Relaxed structures: WCr

The amount of V in WCr was varied, by putting it in place of one W atom in cells of 32, 16 and 8 atoms. In each cell the atoms and the lattice relaxed.

WCr (Pm-3m), relaxed in r2SCAN (our DFT code):
{"group": "Pm-3m", "cell": {"a": 3.011}, "sites": [["Cr", "1b", 0.5, 0.5, 0.5], ["W", "1a", 0, 0, 0]]}

WCr (Pm-3m), relaxed in TPSS (VASP):
{"group": "Pm-3m", "cell": {"a": 2.998}, "sites": [["Cr", "1b", 0.5, 0.5, 0.5], ["W", "1a", 0, 0, 0]]}

WCr (Pm-3m), relaxed in mBEEF (VASP):
{"group": "Pm-3m", "cell": {"a": 2.984}, "sites": [["Cr", "1b", 0.5, 0.5, 0.5], ["W", "1a", 0, 0, 0]]}

WCr (Pm-3m), relaxed in HSE06 (our DFT code):
{"group": "Pm-3m", "cell": {"a": 3.002}, "sites": [["Cr", "1b", 0.5, 0.5, 0.5], ["W", "1a", 0, 0, 0]]}

V substituting for W in WCr (Pm-3m), 6.25% V, relaxed in r2SCAN (our DFT code):
{"group": "Fm-3m", "cell": {"a": 12.019}, "sites": [["Cr", "32f", 0.1243, 0.1243, 0.1243], ["Cr", "32f", 0.125, 0.125, 0.375], ["V", "4a", 0, 0, 0], ["W", "4b", 0, 0, 0.5], ["W", "8c", 0.25, 0.25, 0.25], ["W", "24d", 0, 0.25, 0.25], ["W", "24e", 0, 0, 0.2487]]}

V substituting for W in WCr (Pm-3m), 6.25% V, relaxed in PBEsol (our DFT code):
{"group": "Fm-3m", "cell": {"a": 11.958}, "sites": [["Cr", "32f", 0.1242, 0.1242, 0.1242], ["Cr", "32f", 0.125, 0.125, 0.375], ["V", "4a", 0, 0, 0], ["W", "4b", 0, 0, 0.5], ["W", "8c", 0.25, 0.25, 0.25], ["W", "24d", 0, 0.25, 0.25], ["W", "24e", 0, 0, 0.2487]]}

V substituting for W in WCr (Pm-3m), 6.25% V, relaxed in HSE06 (our DFT code):
{"group": "Fm-3m", "cell": {"a": 11.983}, "sites": [["Cr", "32f", 0.1243, 0.1243, 0.1243], ["Cr", "32f", 0.125, 0.125, 0.375], ["V", "4a", 0, 0, 0], ["W", "4b", 0, 0, 0.5], ["W", "8c", 0.25, 0.25, 0.25], ["W", "24d", 0, 0.25, 0.25], ["W", "24e", 0, 0, 0.2486]]}

V substituting for W in WCr (Pm-3m), 12.5% V, relaxed in r2SCAN (our DFT code):
{"group": "Pm-3m", "cell": {"a": 5.998}, "sites": [["Cr", "8g", 0.2485, 0.2485, 0.2485], ["V", "1a", 0, 0, 0], ["W", "1b", 0.5, 0.5, 0.5], ["W", "3c", 0, 0.5, 0.5], ["W", "3d", 0, 0, 0.5]]}

V substituting for W in WCr (Pm-3m), 12.5% V, relaxed in PBEsol (our DFT code):
{"group": "Pm-3m", "cell": {"a": 5.966}, "sites": [["Cr", "8g", 0.2482, 0.2482, 0.2482], ["V", "1a", 0, 0, 0], ["W", "1b", 0.5, 0.5, 0.5], ["W", "3c", 0, 0.5, 0.5], ["W", "3d", 0, 0, 0.5]]}

V substituting for W in WCr (Pm-3m), 12.5% V, relaxed in HSE06 (our DFT code):
{"group": "Pm-3m", "cell": {"a": 5.978}, "sites": [["Cr", "8g", 0.2485, 0.2485, 0.2485], ["V", "1a", 0, 0, 0], ["W", "1b", 0.5, 0.5, 0.5], ["W", "3c", 0, 0.5, 0.5], ["W", "3d", 0, 0, 0.5]]}

V substituting for W in WCr (Pm-3m), 25% V, relaxed in r2SCAN (our DFT code):
{"group": "Im-3m", "cell": {"a": 5.974}, "sites": [["Cr", "8c", 0.25, 0.25, 0.25], ["V", "2a", 0, 0, 0], ["W", "6b", 0, 0, 0.5]]}

V substituting for W in WCr (Pm-3m), 25% V, relaxed in PBEsol (our DFT code):
{"group": "Im-3m", "cell": {"a": 5.942}, "sites": [["Cr", "8c", 0.25, 0.25, 0.25], ["V", "2a", 0, 0, 0], ["W", "6b", 0, 0, 0.5]]}

V substituting for W in WCr (Pm-3m), 25% V, relaxed in TPSS (VASP):
{"group": "Im-3m", "cell": {"a": 5.95}, "sites": [["Cr", "8c", 0.25, 0.25, 0.25], ["V", "2a", 0, 0, 0], ["W", "6b", 0, 0, 0.5]]}

V substituting for W in WCr (Pm-3m), 25% V, relaxed in mBEEF (VASP):
{"group": "Im-3m", "cell": {"a": 5.922}, "sites": [["Cr", "8c", 0.25, 0.25, 0.25], ["V", "2a", 0, 0, 0], ["W", "6b", 0, 0, 0.5]]}

V substituting for W in WCr (Pm-3m), 25% V, relaxed in HSE06 (our DFT code):
{"group": "Im-3m", "cell": {"a": 5.951}, "sites": [["Cr", "8c", 0.25, 0.25, 0.25], ["V", "2a", 0, 0, 0], ["W", "6b", 0, 0, 0.5]]}
